Crystal record: MoCrSb4 (P2/m)

The starting structure is that of CrSb2 (Pnnm), with 1/2 of the Cr replaced by Mo in one ordered arrangement.

PBEsol: plane-wave DFT (VASP), gave the structure
PET-OMat-S: machine-learned potential, relaxed for itself
r2SCAN: meta-GGA DFT (VASP), at the PBEsol geometry

Computing times, on virtual CPUs of a shared server
Method | k-points | One run
PBEsol (VASP) | 6×6×6 | 3.5 min on 16 CPUs
r2SCAN (VASP) | 6×6×6 | 7.5 min on 12 CPUs
PET-OMat-S | n/a | under 1 s on 1 CPU
One run is the wall time to compute the 12-atom cell from scratch, at fixed geometry with those k-points, plus any analysis of its bands, orbitals and charges, which differs between methods.

The density of states is a broadened average over interpolated bands, and can be 20% or more from the value at the Fermi level itself. Bulk MoCrSb4 was computed with one antiparallel order, which can lower its symmetry. At its relaxed geometry under PBEsol, the parallel order ends about 100 meV per magnetic atom higher, and no other order was tried.

Property | Method and value
Formation energy (eV/atom) | PBEsol gives 0.134, PET-OMat-S gives 0.162
Volume per atom (Å³) | PBEsol gives 22.49, PET-OMat-S gives 23.38
Bulk modulus (GPa) | PET-OMat-S gives 53
Density of states within 0.4 eV of E_F (states/eV per atom) | PBEsol gives 0.80, r2SCAN gives 0.38

It has no band gap in PBEsol, and the states at the Fermi level are mainly Mo d and Cr d.

At 0 K, PET-OMat-S finds no imaginary vibration in a supercell of 24 atoms. In PBEsol it is unstable against its elements.

{"space_group": "P2/m (No. 10)", "abc_angstrom": [6.074, 3.22, 6.899], "angles": [90, 90.29, 90], "sites": [["Cr", "1a", 0, 0, 0], ["Mo", "1h", 0.5, 0.5, 0.5], ["Sb", "2m", 0.1828, 0, 0.3575], ["Sb", "2n", 0.6856, 0.5, 0.1376]]}